Relaxed structures: Fe6Co3Pt4Ni3

In Fe6Co3Pt4Ni3, one Fe atom in 12 (next to 2 Co, 4 Fe, 2 Ni and 4 Pt) was replaced by Al or Cr. All runs used one cell of 32 atoms, in which the atoms and the lattice relaxed.

Fe6Co3Pt4Ni3 (Cmmm), spin-polarized, relaxed in r2SCAN:
{"group": "Cmmm", "cell": {"a": 7.309, "b": 7.368, "c": 7.452}, "sites": [["Co", "2d", 0, 0, 0.5], ["Co", "4e", 0.25, 0.25, 0], ["Fe", "4f", 0.25, 0.25, 0.5], ["Fe", "8o", 0.2472, 0, 0.2374], ["Ni", "2a", 0, 0, 0], ["Ni", "2b", 0, 0.5, 0], ["Ni", "2c", 0, 0.5, 0.5], ["Pt", "8n", 0, 0.2536, 0.2461]]}

Fe6Co3Pt4Ni3 (Cmmm), spin-polarized, relaxed in PBEsol:
{"group": "Cmmm", "cell": {"a": 7.239, "b": 7.308, "c": 7.289}, "sites": [["Co", "2d", 0, 0, 0.5], ["Co", "4e", 0.25, 0.25, 0], ["Fe", "4f", 0.25, 0.25, 0.5], ["Fe", "8n", 0, 0.2482, 0.2467], ["Ni", "2a", 0, 0, 0], ["Ni", "2b", 0, 0.5, 0], ["Ni", "2c", 0, 0.5, 0.5], ["Pt", "8o", 0.2483, 0.5, 0.2472]]}

Al substituting for Fe (next to 2 Co, 4 Fe, 2 Ni and 4 Pt) in Fe6Co3Pt4Ni3 (Cmmm), 1 in 12, spin-polarized, relaxed in r2SCAN:
{"group": "C2/m", "cell": {"a": 10.396, "b": 14.83, "c": 7.281, "beta": 134.24}, "sites": [["Al", "2d", 0, 0.5, 0.5], ["Co", "4g", 0, 0.2506, 0], ["Co", "4h", 0, 0.2504, 0.5], ["Co", "4i", 0.2473, 0, 0.9798], ["Fe", "2a", 0, 0, 0], ["Fe", "2b", 0, 0.5, 0], ["Fe", "2c", 0, 0, 0.5], ["Fe", "8j", 0.2442, 0.1298, 0.2411], ["Fe", "8j", 0.2494, 0.3674, 0.2471], ["Ni", "4e", 0.25, 0.25, 0], ["Ni", "4f", 0.25, 0.25, 0.5], ["Ni", "4i", 0.2475, 0, 0.5021], ["Pt", "8j", 0.0029, 0.374, 0.2558], ["Pt", "8j", 0.0035, 0.1275, 0.2558]]}

Al substituting for Fe (next to 2 Co, 4 Fe, 2 Ni and 4 Pt) in Fe6Co3Pt4Ni3 (Cmmm), 1 in 12, spin-polarized, relaxed in PBEsol:
{"group": "C2/m", "cell": {"a": 10.301, "b": 14.561, "c": 7.283, "beta": 134.91}, "sites": [["Al", "2d", 0, 0.5, 0.5], ["Co", "4g", 0, 0.2496, 0], ["Co", "4h", 0, 0.25, 0.5], ["Co", "4i", 0.2465, 0, 0.9924], ["Fe", "2a", 0, 0, 0], ["Fe", "2b", 0, 0.5, 0], ["Fe", "2c", 0, 0, 0.5], ["Fe", "8j", 0.0019, 0.1257, 0.7513], ["Fe", "8j", 0.0021, 0.3701, 0.7573], ["Ni", "4e", 0.25, 0.25, 0], ["Ni", "4f", 0.25, 0.25, 0.5], ["Ni", "4i", 0.25, 0, 0.5031], ["Pt", "8j", 0.2486, 0.3741, 0.7471], ["Pt", "8j", 0.2493, 0.1269, 0.7474]]}

Cr substituting for Fe (next to 2 Co, 4 Fe, 2 Ni and 4 Pt) in Fe6Co3Pt4Ni3 (Cmmm), 1 in 12, spin-polarized, relaxed in r2SCAN:
{"group": "C2/m", "cell": {"a": 10.387, "b": 14.91, "c": 7.305, "beta": 134.53}, "sites": [["Co", "4g", 0, 0.2485, 0], ["Co", "4h", 0, 0.2516, 0.5], ["Co", "4i", 0.2472, 0, 0.9779], ["Cr", "2d", 0, 0.5, 0.5], ["Fe", "2a", 0, 0, 0], ["Fe", "2b", 0, 0.5, 0], ["Fe", "2c", 0, 0, 0.5], ["Fe", "8j", 0.2461, 0.1303, 0.243], ["Fe", "8j", 0.2498, 0.3667, 0.2475], ["Ni", "4e", 0.25, 0.25, 0], ["Ni", "4f", 0.25, 0.25, 0.5], ["Ni", "4i", 0.2486, 0, 0.5059], ["Pt", "8j", 0.0027, 0.3725, 0.2518], ["Pt", "8j", 0.0036, 0.1273, 0.256]]}

Cr substituting for Fe (next to 2 Co, 4 Fe, 2 Ni and 4 Pt) in Fe6Co3Pt4Ni3 (Cmmm), 1 in 12, spin-polarized, relaxed in PBEsol (doubtful):
{"group": "C2/m", "cell": {"a": 10.302, "b": 14.485, "c": 7.254, "beta": 134.64}, "sites": [["Co", "4g", 0, 0.2502, 0], ["Co", "4h", 0, 0.2502, 0.5], ["Co", "4i", 0.247, 0, 0.9965], ["Cr", "2c", 0, 0, 0.5], ["Fe", "2a", 0, 0, 0], ["Fe", "2b", 0, 0.5, 0], ["Fe", "2d", 0, 0.5, 0.5], ["Fe", "8j", 0.0017, 0.3736, 0.7515], ["Fe", "8j", 0.0018, 0.1264, 0.7527], ["Ni", "4e", 0.25, 0.25, 0], ["Ni", "4f", 0.25, 0.25, 0.5], ["Ni", "4i", 0.2481, 0, 0.498], ["Pt", "8j", 0.2496, 0.3736, 0.7482], ["Pt", "8j", 0.2497, 0.1258, 0.7484]]}
